Relaxed structures: In5Al2P6As

In In5Al2P6As, one Al atom in 4 (next to 4 P) was replaced by Zn or Hg. All runs used one cell of 28 atoms, in which the atoms and the lattice relaxed.

Zn substituting for Al (next to 4 P) in In5Al2P6As (Imm2), 1 in 4, relaxed in PBE:
28
Lattice="-4.1463 4.1304 0 -4.1462 -4.1304 0 -2.0731 -2.0652 20.5173" pbc="T T T"
P -6.225 0 1.332
P -2.068 0 1.332
In -6.219 -2.065 2.862
In -2.073 -2.065 2.864
P -4.147 -2.064 4.375
P -4.145 2.064 4.375
In -4.146 -4.13 5.903
In -4.146 0 5.905
P -6.22 0.004 7.414
P -2.073 -0.004 7.414
In -6.219 -2.065 8.939
In -2.073 -2.065 8.957
P -8.284 -2.065 10.456
P -4.154 -2.065 10.456
In -4.146 -4.13 12.001
In -4.146 0 12.001
P -6.219 -4.137 13.505
P -6.219 0.007 13.505
Zn -6.219 -2.065 14.759
Al -2.073 -2.065 14.75
P -8.306 -2.065 16.03
P -4.132 -2.065 16.03
Al -4.146 -4.13 17.282
Al -4.146 0 17.282
As -6.219 -4.12 18.684
As -6.219 -0.01 18.684
In -6.219 -2.065 20.343
In -2.073 -2.065 20.321

Hg substituting for Al (next to 4 P) in In5Al2P6As (Imm2), 1 in 4, relaxed in PBE:
28
Lattice="-4.1676 4.1606 0 -4.1676 -4.1605 0 -2.0838 -2.0803 20.5804" pbc="T T T"
P -6.266 0.001 1.369
P -2.07 -0.001 1.369
In -6.251 -2.08 2.881
In -2.084 -2.08 2.886
P -4.17 -2.077 4.39
P -4.165 2.077 4.39
In -4.168 -4.161 5.901
In -4.168 0 5.907
P -6.253 0.011 7.409
P -2.082 -0.011 7.409
In -6.251 -2.08 8.904
In -2.084 -2.08 8.95
P -8.313 -2.081 10.43
P -4.189 -2.08 10.43
In -4.168 -4.161 11.961
In -4.168 0 11.961
P -6.251 -4.266 13.448
P -6.252 0.105 13.448
Hg -6.251 -2.08 14.803
Al -2.084 -2.08 14.793
P -8.447 -2.08 16.178
P -4.056 -2.08 16.178
Al -4.168 -4.161 17.412
Al -4.168 0 17.412
As -6.252 -4.132 18.806
As -6.251 -0.028 18.806
In -2.084 -2.08 20.408
In -6.251 -2.08 20.468
